Relaxed structures: Ba8Sb4OH2

In Ba8Sb4OH2, every Sb atom was replaced by P, As or Bi. Each began in the structure of Ba8Sb4OH2, and the atoms and the lattice relaxed within its symmetry.

Ba8Bi4OH2 (I4/mmm), relaxed in PBEsol (doubtful):
{"group": "I4/mmm", "cell": {"a": 5.181, "c": 37.916}, "sites": [["Ba", "4c", 0, 0.5, 0], ["Ba", "4d", 0, 0.5, 0.25], ["Ba", "4e", 0, 0, 0.0841], ["Ba", "4e", 0, 0, 0.3399], ["Bi", "4e", 0, 0, 0.1799], ["Bi", "4e", 0, 0, 0.4326], ["H", "4e", 0, 0, 0.2705], ["O", "2a", 0, 0, 0]]}

Ba8As4OH2 (I4/mmm), held on the lattice of Ba8Sb4OH2, relaxed in PBEsol (doubtful):
{"group": "I4/mmm", "cell": {"a": 5.134, "c": 37.396}, "sites": [["As", "4e", 0, 0, 0.181], ["As", "4e", 0, 0, 0.4342], ["Ba", "4c", 0, 0.5, 0], ["Ba", "4d", 0, 0.5, 0.25], ["Ba", "4e", 0, 0, 0.0859], ["Ba", "4e", 0, 0, 0.342], ["H", "4e", 0, 0, 0.2718], ["O", "2a", 0, 0, 0]]}
